Computed properties of SrNiSi (P213)

The starting structure is a calculated one from the Open Quantum Materials Database.

Method
We optimised the atoms and lattice with plane-wave r2SCAN in our DFT code, keeping the symmetry. We then ran the hybrid HSE06 (our DFT code) on the result. For comparison we relaxed it with PBEsol (our DFT code) and the machine-learned potential SevenNet-0.

Computing times, on virtual CPUs of a shared Intel Xeon server
Method | k-points | One run
r2SCAN (our DFT code) | 5×5×5 | 74 s on 1 CPU
r2SCAN (VASP) | 5×5×5 | not given
PBEsol (our DFT code) | 5×5×5 | 32 s on 1 CPU
r2SCAN (our DFT code, second run) | 5×5×5 | 48 s on 1 CPU
HSE06 (our DFT code) | 5×5×5 | 2 min on 6 CPUs
HSEsol (our DFT code) | 5×5×5 | 1.8 min on 6 CPUs
SevenNet-0 | n/a | under 1 s on 1 CPU
One run is the wall time to compute the 12-atom cell from scratch, at fixed geometry with those k-points, plus any analysis of its bands, orbitals and charges, which differs between methods.

The properties listed below are for a state with no moment on Ni. HSE06 tends to make a metal's bands too wide and its moments too large, so a GGA is often nearer to measurement. The density of states is a broadened average over interpolated bands, and can be 20% or more from the value at the Fermi level itself.

Structure
The crystal is cubic (P213). Its primitive cell in extended XYZ format, in Å:
12
Lattice="6.2872 0 0 0 6.2872 0 0 0 6.2872" pbc="T T T"
Si 2.537 2.537 2.537
Si 0.607 3.751 5.68
Si 5.68 0.607 3.751
Si 3.751 5.68 0.607
Ni 5.301 5.301 5.301
Ni 4.13 0.987 2.157
Ni 2.157 4.13 0.987
Ni 0.987 2.157 4.13
Sr 0.696 0.696 0.696
Sr 2.448 5.591 3.839
Sr 3.839 2.448 5.591
Sr 5.591 3.839 2.448

Properties
Property | Method and value
Formation energy (eV/atom) | r2SCAN gives −0.555, PBEsol gives −0.550, SevenNet-0 gives −0.514
Volume per atom (Å³) | r2SCAN gives 20.71, PBEsol gives 20.22, SevenNet-0 gives 21.20
Bulk modulus (GPa) | PBEsol gives 76, SevenNet-0 gives 70
Density of states within 0.4 eV of E_F (states/eV per atom) | r2SCAN gives 0.30, HSE06 gives 0.21, PBEsol gives 0.33
Shear modulus (GPa) | PBEsol gives 33, SevenNet-0 gives 20
Debye temperature from elasticity (K) | PBEsol gives 319, SevenNet-0 gives 255
Highest phonon at Γ (cm⁻¹) | PBEsol gives 370, SevenNet-0 gives 315

It has no band gap in r2SCAN. It has none in HSE06 or HSEsol either.

Stability
At 0 K, PBEsol finds no imaginary vibration at the zone centre.